Relaxed structures: La4NiPdN4

Biaxial strain was applied to La4NiPdN4 in the (001) plane. Positive strain is tensile. Indices refer to the conventional cell of the ordered crystal (Cmmm). On the tetragonal axes of the simpler crystal in which Pd and Ni aren't told apart, (001) is of the type {110}. The atoms and the rest of the lattice relaxed, so that the only stress is the imposed one.

La4NiPdN4 (Cmmm), +1.2% biaxial strain in the (001) plane, relaxed in r2SCAN (VASP):
{"group": "Cmmm", "cell": {"a": 5.356, "b": 12.641, "c": 5.244}, "sites": [["La", "4i", 0, 0.3524, 0], ["La", "4j", 0, 0.1506, 0.5], ["N", "4i", 0, 0.1663, 0], ["N", "4j", 0, 0.3478, 0.5], ["Ni", "2c", 0, 0.5, 0.5], ["Pd", "2a", 0, 0, 0]]}

La4NiPdN4 (Cmmm), +1.2% biaxial strain in the (001) plane, relaxed in PBEsol (VASP):
{"group": "Cmmm", "cell": {"a": 5.309, "b": 12.472, "c": 5.202}, "sites": [["La", "4i", 0, 0.3529, 0], ["La", "4j", 0, 0.1501, 0.5], ["N", "4i", 0, 0.1658, 0], ["N", "4j", 0, 0.3482, 0.5], ["Ni", "2c", 0, 0.5, 0.5], ["Pd", "2a", 0, 0, 0]]}

La4NiPdN4 (Cmmm), +2.4% biaxial strain in the (001) plane, relaxed in r2SCAN (VASP):
{"group": "Cmmm", "cell": {"a": 5.42, "b": 12.791, "c": 5.203}, "sites": [["La", "4i", 0, 0.3518, 0], ["La", "4j", 0, 0.1509, 0.5], ["N", "4i", 0, 0.1658, 0], ["N", "4j", 0, 0.3485, 0.5], ["Ni", "2c", 0, 0.5, 0.5], ["Pd", "2a", 0, 0, 0]]}

La4NiPdN4 (Cmmm), +2.4% biaxial strain in the (001) plane, relaxed in PBEsol (VASP):
{"group": "Cmmm", "cell": {"a": 5.372, "b": 12.62, "c": 5.166}, "sites": [["La", "4i", 0, 0.3521, 0], ["La", "4j", 0, 0.1505, 0.5], ["N", "4i", 0, 0.1652, 0], ["N", "4j", 0, 0.349, 0.5], ["Ni", "2c", 0, 0.5, 0.5], ["Pd", "2a", 0, 0, 0]]}

La4NiPdN4 (Cmmm), +3.6% biaxial strain in the (001) plane, relaxed in r2SCAN (VASP):
{"group": "Cmmm", "cell": {"a": 5.483, "b": 12.94, "c": 5.165}, "sites": [["La", "4i", 0, 0.3512, 0], ["La", "4j", 0, 0.151, 0.5], ["N", "4i", 0, 0.1654, 0], ["N", "4j", 0, 0.3491, 0.5], ["Ni", "2c", 0, 0.5, 0.5], ["Pd", "2a", 0, 0, 0]]}

La4NiPdN4 (Cmmm), +3.6% biaxial strain in the (001) plane, relaxed in PBEsol (VASP):
{"group": "Cmmm", "cell": {"a": 5.435, "b": 12.768, "c": 5.131}, "sites": [["La", "4i", 0, 0.3515, 0], ["La", "4j", 0, 0.1508, 0.5], ["N", "4i", 0, 0.1647, 0], ["N", "4j", 0, 0.3497, 0.5], ["Ni", "2c", 0, 0.5, 0.5], ["Pd", "2a", 0, 0, 0]]}

La4NiPdN4 (Cmmm), +3.6% biaxial strain in the (001) plane, other dimensions held, relaxed in r2SCAN (VASP):
{"group": "Cmmm", "cell": {"a": 5.483, "b": 12.94, "c": 5.286}, "sites": [["La", "4i", 0, 0.3504, 0], ["La", "4j", 0, 0.152, 0.5], ["N", "4i", 0, 0.1654, 0], ["N", "4j", 0, 0.3489, 0.5], ["Ni", "2c", 0, 0.5, 0.5], ["Pd", "2a", 0, 0, 0]]}

La4NiPdN4 (Cmmm), +3.6% biaxial strain in the (001) plane, other dimensions held, relaxed in PBEsol (VASP):
{"group": "Cmmm", "cell": {"a": 5.435, "b": 12.768, "c": 5.24}, "sites": [["La", "4i", 0, 0.3507, 0], ["La", "4j", 0, 0.1515, 0.5], ["N", "4i", 0, 0.1646, 0], ["N", "4j", 0, 0.3497, 0.5], ["Ni", "2c", 0, 0.5, 0.5], ["Pd", "2a", 0, 0, 0]]}
